ZrWTaC3 (P3m1)

This crystal was built from TiWTaC3 (P3m1; itself made from TaC by substitution) by replacing Ti by Zr.

PBEsol: plane-wave DFT (VASP), gave the structure
PET-OMAD-S: machine-learned potential, relaxed for itself

Computing times, on virtual CPUs of a shared server
Method | k-points | One run
PBEsol (VASP) | 15×15×6 | not given
MS2 (GPAW) | 15×15×6 | 5.7 min on 6 CPUs
PET-OMAD-S | n/a | under 1 s on 1 CPU
One run is the wall time to compute the 6-atom cell from scratch, at fixed geometry with those k-points, plus any analysis of its bands, orbitals and charges, which differs between methods.

The density of states is a broadened average over interpolated bands, and can be 20% or more from the value at the Fermi level itself. The formation energy's elemental references include diamond-cubic C.

The crystal is trigonal, P3m1 (No. 156), with a = 3.165 Å, c = 7.750 Å. Its sites are C 1b (1/3, 2/3, 0.816), 1a (0, 0, 0.505), 1c (2/3, 1/3, 0.178); Zr 1a (0, 0, 0.996); Ta 1b (1/3, 2/3, 0.341); W 1c (2/3, 1/3, 0.663).

Property | PBEsol | PET-OMAD-S
Formation energy (eV/atom) | −0.522 | −0.551
Volume per atom (Å³) | 11.21 | 11.19
Bulk modulus (GPa) | n/a | 294
Density of states at E_F (states/eV per atom) | 0.34 | n/a

It has no band gap in PBEsol, and the states at the Fermi level are mainly W d, Ta d and C p.

At 0 K, PET-OMAD-S finds it unstable, with imaginary vibration in a supercell of 24 atoms (down to 97i cm⁻¹).